Relaxed structures: CrF3

In CrF3, every Cr atom was replaced by Al, Ti, V or Ni. Each began in the structure of CrF3, and the atoms and the lattice relaxed within its symmetry.

TiF3 (Pm-3m), spin-polarized, relaxed in PBE (VASP):
{"group": "Pm-3m", "cell": {"a": 3.949}, "sites": [["F", "3d", 0, 0, 0.5], ["Ti", "1a", 0, 0, 0]]}

NiF3 (R-3c), spin-polarized, relaxed in PBE (VASP):
{"group": "R-3c", "cell": {"a": 4.9, "c": 13.037}, "sites": [["F", "18e", 0, 0.3734, 0.75], ["Ni", "6b", 0, 0, 0]]}

AlF3 (R-3c), held on the lattice of CrF3, relaxed in PBE (VASP):
{"group": "R-3c", "cell": {"a": 5.045, "c": 13.356}, "sites": [["Al", "6b", 0, 0, 0], ["F", "18e", 0, 0.4651, 0.75]]}
